Crystal record: Ni4In3Sn3 (P2/c)

Ni4In3Sn3 was derived from Ni2In3 (P-3m1) by making a 2 + 2 superlattice of In and Sn (11-20) planes.

How was it computed?
Our DFT code relaxed the cell in r2SCAN, with our DFT code's soft PAW datasets, plane waves to 500 eV, Gaussian smearing of 0.1 eV. A copy was also relaxed with the hybrid HSE06 (our DFT code) and PBEsol (our DFT code).

Computing times, on virtual CPUs of a shared AMD EPYC server
Method | k-points | One run
r2SCAN (our DFT code) | 6×4×4 | 2.5 min on 2 CPUs
r2SCAN (VASP) | 6×4×4 | not given
PBEsol (our DFT code) | 6×4×4 | 94 s on 2 CPUs
HSE06 (our DFT code) | 6×4×4 | 2.7 min on 12 CPUs
HISS (our DFT code) | 6×4×4 | 2.7 min on 12 CPUs
One run is the wall time to compute the 20-atom cell from scratch, at fixed geometry with those k-points, plus any analysis of its bands, orbitals and charges, which differs between methods.

The properties listed below are for a state with no moment on Ni. HSE06 tends to make a metal's bands too wide and its moments too large, so a GGA is often nearer to measurement. The density of states is a broadened average over interpolated bands, and can be 20% or more from the value at the Fermi level itself.

Where are the atoms?
The crystal is monoclinic (P2/c). Its primitive cell in POSCAR format:
Ni4In3Sn3
1.0
5.2707 -0.0096 0
-0.0139 7.6737 0
0 0 8.8673
Ni Sn In
8 6 6
Direct
0.845 0.6649 0.01
0.8515 0.6695 0.4929
0.845 0.1649 0.24
0.8515 0.1695 0.7571
0.155 0.3351 0.01
0.1485 0.3305 0.4929
0.155 0.8351 0.24
0.1485 0.8305 0.7571
0 0 0.9966
0 0.5 0.2534
0.3488 0.6683 0.9948
0.3488 0.1683 0.2552
0.6512 0.3317 0.9948
0.6512 0.8317 0.2552
0 0 0.5024
0 0.5 0.7476
0.3491 0.6646 0.5055
0.3491 0.1646 0.7445
0.6509 0.3354 0.5055
0.6509 0.8354 0.7445

What does the calculation predict?
Property | r2SCAN | HSE06 | PBEsol
Formation energy (eV/atom) | −0.118 | −0.194 | −0.170
Volume per atom (Å³) | 17.93 | 17.83 | 17.71
Bulk modulus (GPa) | n/a | n/a | 105
Density of states within 0.4 eV of E_F (states/eV per atom) | 0.38 | 0.29 | 0.41

It has no band gap in r2SCAN. It has none in HSE06 or HISS either.

What is known of its stability?
At 0 K, PBEsol finds no imaginary vibration at the zone centre.